Monoclinic ScBi3S6 from first principles

The starting structure is a calculated one from the Alexandria database (agm003578320).

How was it computed?
The geometry is from PBEsol (our DFT code, 420 eV cutoff) under symmetry constraints. Single-point runs followed with the hybrid HSE06 (our DFT code) and the hybrid HSEsol+SOC (our DFT code).

Computing times, on virtual CPUs of a shared AMD EPYC server
Method | k-points | One run
PBEsol (our DFT code) | 2×5×2 | 43 s on 1 CPU
r2SCAN (VASP) | 2×5×2 | not given
HSE06 (our DFT code) | 2×4×2 | 1.7 min on 2 CPUs
HSEsol+SOC (our DFT code) | 2×4×2 | 5.9 min on 8 CPUs
One run is the wall time to compute the 20-atom cell from scratch, at fixed geometry with those k-points, plus any analysis of its bands, orbitals and charges, which differs between methods. Semilocal runs correct the energies, forces and stresses of HSE06 (our DFT code) and HSEsol+SOC (our DFT code) for a coarse k-mesh, and a single run's time leaves them out.

The formation energy's elemental references include the S8 molecule. HSEsol is HSE06's screened hybrid on PBEsol in place of PBE. The HSE06 k-mesh is coarse, which can put its gap about 0.05 eV off.

What does the calculation predict?
Property | Method and value
Band gap (eV) | PBEsol gives 0.92, HSE06 gives 1.57, HSEsol+SOC gives 1.00
Formation energy (eV/atom) | PBEsol gives −0.736
Volume per atom (Å³) | PBEsol gives 23.59
Bulk modulus (GPa) | PBEsol gives 47

In PBEsol the gap is indirect; the valence edge is mainly S p.

What is known of its stability?
At 0 K, PBEsol finds no imaginary vibration at the zone centre.

Where are the atoms?
The crystal is monoclinic (P21/m). Its primitive cell in fractional coordinates:
a, b, c = 11.181, 3.84, 11.333 Å; α, β, γ = 90°, 104.12°, 90°
S 0.0342 0.75 0.3825
S 0.9658 0.25 0.6175
S 0.0792 0.75 0.8998
S 0.9208 0.25 0.1002
S 0.4047 0.75 0.542
S 0.5953 0.25 0.458
S 0.57 0.75 0.875
S 0.43 0.25 0.125
S 0.6807 0.75 0.2477
S 0.3193 0.25 0.7523
S 0.7159 0.75 0.7026
S 0.2841 0.25 0.2974
Sc 0.4647 0.75 0.3207
Sc 0.5353 0.25 0.6793
Bi 0.0874 0.75 0.1655
Bi 0.9126 0.25 0.8345
Bi 0.3473 0.75 0.9157
Bi 0.6527 0.25 0.0843
Bi 0.8042 0.75 0.5064
Bi 0.1958 0.25 0.4936